Tetragonal CaRuGa2 from first principles

The starting structure is a calculated one from the Alexandria database (agm001121229).

r2SCAN: meta-GGA DFT (our DFT code), gave the structure
HSE06: hybrid DFT (our DFT code), relaxed for itself

Computing times, on virtual CPUs of a shared AMD EPYC server
Method | k-points | One run
r2SCAN (our DFT code) | 11×11×5 | 20 s on 1 CPU
r2SCAN (VASP) | 11×11×5 | not given
SCAN (VASP) | 11×11×5 | not given
HSE06 (our DFT code) | 9×9×4 | 43 s on 2 CPUs
HSE12+SOC (our DFT code) | 9×9×4 | 66 s on 8 CPUs
PBEsol+DMFT (w2dynamics) | 16×16×6 | not given
One run is the wall time to compute the 4-atom cell from scratch, at fixed geometry with those k-points, plus any analysis of its bands, orbitals and charges, which differs between methods. DMFT's k-points and times are for primitive cells, which can have fewer atoms, and one run covers its bands and all the iterations of its loop.

The plasma energy is the unscreened one, from the bands' slopes on the Fermi surface, which was sampled on a fine grid of its own, and not on the k-mesh. It is not the plasmon's energy, which is shifted by transitions between bands. Among metals that have been measured, Drude fits to optical data mostly come within 10% of such values for simple and noble metals. They are up to about 40% lower for transition metals and their compounds, and lower still for strongly correlated ones. The mean over directions is a root mean square. The product ρλ of resistivity and mean free path follows from the Fermi surface alone, which was sampled on a fine grid of its own, and not on the k-mesh. It assumes one mean free path λ for all electrons, and gives neither ρ nor λ by itself. The smaller it is, the less resistivity a thin film's or wire's surfaces add. As a guide to real films it is rough: among metals that have been measured, fits to resistivity against thickness match it for some, and are larger for most, at times tenfold. The mean over directions is a harmonic one. HSE06 tends to make a metal's bands too wide and its moments too large, so a GGA is often nearer to measurement.

data_CaRuGa2
_symmetry_space_group_name_H-M 'P4/mmm'
_symmetry_Int_Tables_number 123
_cell_length_a 3.161
_cell_length_b 3.161
_cell_length_c 7.094
_cell_angle_alpha 90
_cell_angle_beta 90
_cell_angle_gamma 90
loop_
_atom_site_label
_atom_site_fract_x
_atom_site_fract_y
_atom_site_fract_z
Ca1 0 0 0
Ga1 0.5 0.5 0.3091
Ru1 0 0 0.5

Property | r2SCAN | HSE06
Formation energy (eV/atom) | −0.399 | −0.429
Volume per atom (Å³) | 17.72 | 17.86
Drude plasma energy (mean over directions), in eV | 4.04 | n/a
Resistivity times mean free path, ρλ (mean over directions), in 10⁻¹⁶ Ω m² | 18.5 | n/a

It has no band gap in r2SCAN, and the states at the Fermi level are mainly Ga p and Ru d. It has none in HSE06 or HSE12+SOC either. Dynamical mean-field theory (PBEsol+DMFT in w2dynamics; U = 4.7 eV and J = 0.62 eV on Ru d) describes the paramagnet at 600 K. Such results depend on U and J. The paramagnet is a Fermi liquid. It has a mass enhancement of 1.1 and no large unscreened d moment.

At 0 K, PBEsol in our DFT code finds no imaginary vibration in a supercell of 128 atoms.